Crystal record: Ca4InAuN2 (Amm2)

Ca4InAuN2 was derived from Ca2AuN (Cmcm) by replacing 50% of the Au by In in an ordered pattern.

Method
We optimised the atoms and lattice with plane-wave PBEsol, keeping the symmetry. For comparison we relaxed it with the machine-learned potential PET-OMAD-S.

Computing times, on virtual CPUs of a shared Intel Xeon (Granite Rapids) server
Method | k-points | One run
PBEsol | 10×7×10 | 3.5 min on 1 CPU
r2SCAN+D4 | 10×7×10 | 3 min on 2 CPUs
HSE06 | 6×4×6 | 4.3 min on 8 CPUs
PET-OMAD-S | n/a | under 1 s on 1 CPU
One run is the wall time to compute the 8-atom cell from scratch, at fixed geometry with those k-points, plus any analysis of its bands, orbitals and charges, which differs between methods.

The density of states is a broadened average over interpolated bands, and can be 20% or more from the value at the Fermi level itself.

Structure
data_Ca4InAuN2
_symmetry_space_group_name_H-M 'Amm2'
_symmetry_Int_Tables_number 38
_cell_length_a 4.923
_cell_length_b 3.48
_cell_length_c 19.019
_cell_angle_alpha 90
_cell_angle_beta 90
_cell_angle_gamma 90
loop_
_atom_site_label
_atom_site_fract_x
_atom_site_fract_y
_atom_site_fract_z
N1 0.5 0 0.1971
N2 0 0 0.8034
Ca1 0 0 0.3861
Ca2 0.5 0 0.6139
Ca3 0 0 0.2169
Ca4 0.5 0 0.7834
In1 0.5 0 0.9665
Au1 0 0 0.0327

Stability
At 0 K, PBEsol finds no imaginary vibration at the zone centre, though PET-OMAD-S finds it unstable, with imaginary vibration in a supercell of 64 atoms (down to 40i cm⁻¹). Its PBEsol energy of mixing from Ca2AuN and Ca2InN in the P21/m structure is +22 meV/atom.

Properties
Formation energy (eV/atom): PBEsol gives −0.776, PET-OMAD-S gives −0.793
Volume per atom (Å³): PBEsol gives 20.36, PET-OMAD-S gives 20.29
Bulk modulus (GPa): PBEsol gives 54, PET-OMAD-S gives 53
Density of states within 0.4 eV of E_F (states/eV per atom): PBEsol gives 0.32
Shear modulus (GPa): PBEsol gives 27, PET-OMAD-S gives 26
Debye temperature from elasticity (K): PBEsol gives 279, PET-OMAD-S gives 274

It has no band gap in PBEsol.